Relaxed structures: AlSb

The amount of Sn in strained AlSb was varied, by putting it in place of one Al atom in cells of 32, 16 and 8 atoms. In each cell the atoms and the lattice normal to the strained plane relaxed.

AlSb (I-4m2), under -1.5% of biaxial strain in the (001) plane, relaxed in LDA (VASP) (doubtful):
{"group": "I-4m2", "cell": {"a": 4.269, "c": 6.223}, "sites": [["Al", "2a", 0, 0, 0], ["Sb", "2c", 0, 0.5, 0.25]]}

Sn substituting for Al in AlSb (I-4m2), under -1.5% of biaxial strain in the (001) plane, 6.25% Sn, relaxed in LDA (VASP) (doubtful):
{"group": "I-42m", "cell": {"a": 12.075, "c": 12.583}, "sites": [["Al", "2b", 0, 0, 0.5], ["Al", "4c", 0, 0.5, 0], ["Al", "8i", 0.2484, 0.2484, 0.5012], ["Al", "16j", 0.0014, 0.2524, 0.2525], ["Sb", "8i", 0.1245, 0.1245, 0.3754], ["Sb", "8i", 0.1329, 0.1329, 0.8664], ["Sb", "16j", 0.124, 0.3749, 0.1241], ["Sn", "2a", 0, 0, 0]]}

Sn substituting for Al in AlSb (I-4m2), under -1.5% of biaxial strain in the (001) plane, 12.5% Sn, relaxed in LDA (VASP) (doubtful):
{"group": "I-4m2", "cell": {"a": 8.539, "c": 12.705}, "sites": [["Al", "2b", 0, 0, 0.5], ["Al", "4f", 0, 0.5, 0.0016], ["Al", "8h", 0.2469, 0.2531, 0.25], ["Sb", "8i", 0, 0.2496, 0.3757], ["Sb", "8i", 0, 0.2637, 0.8675], ["Sn", "2a", 0, 0, 0]]}

Sn substituting for Al in AlSb (I-4m2), under -1.5% of biaxial strain in the (001) plane, 25% Sn, relaxed in LDA (VASP) (doubtful):
{"group": "I-42m", "cell": {"a": 6.038, "c": 13.023}, "sites": [["Al", "2b", 0, 0, 0.5], ["Al", "4d", 0, 0.5, 0.25], ["Sb", "8i", 0.2328, 0.2328, 0.6319], ["Sn", "2a", 0, 0, 0]]}
